Relaxed structures: Sr3HfFe2O9

In Sr3HfFe2O9, a fraction x of the Fe atoms was replaced by Ru. Every composition used one cell of 15 atoms with 2 of these sites, and the atoms and the lattice relaxed.

Sr3HfFe2O9 (P-3m1), spin-polarized, relaxed in PBEsol (GPAW):
{"group": "P-3m1", "cell": {"a": 5.499, "c": 6.765}, "sites": [["Fe", "2d", "1/3", "2/3", 0.8419], ["Hf", "1b", 0, 0, 0.5], ["O", "3e", 0, 0.5, 0], ["O", "6i", 0.1729, 0.3458, 0.6775], ["Sr", "1a", 0, 0, 0], ["Sr", "2d", "1/3", "2/3", 0.3209]]}

Sr3HfFeRuO9 (P3m1), spin-polarized, unstable to distortion according to a learned potential, relaxed in PBEsol (GPAW):
{"group": "P3m1", "cell": {"a": 5.533, "c": 6.805}, "sites": [["Fe", "1c", "2/3", "1/3", 0.1623], ["Hf", "1a", 0, 0, 0.4934], ["O", "3d", 0.1707, 0.3413, 0.674], ["O", "3d", 0.3486, 0.1743, 0.3225], ["O", "3d", 0.5041, 0.0081, 0.0036], ["Ru", "1b", "1/3", "2/3", 0.8452], ["Sr", "1a", 0, 0, 0.0005], ["Sr", "1b", "1/3", "2/3", 0.3213], ["Sr", "1c", "2/3", "1/3", 0.6771]]}

Sr3HfRu2O9 (P-3m1), spin-polarized, unstable to distortion according to a learned potential, relaxed in PBEsol (GPAW):
{"group": "P-3m1", "cell": {"a": 5.613, "c": 6.889}, "sites": [["Hf", "1b", 0, 0, 0.5], ["O", "3e", 0, 0.5, 0], ["O", "6i", 0.1706, 0.3411, 0.673], ["Ru", "2d", "1/3", "2/3", 0.8393], ["Sr", "1a", 0, 0, 0], ["Sr", "2d", "1/3", "2/3", 0.3239]]}
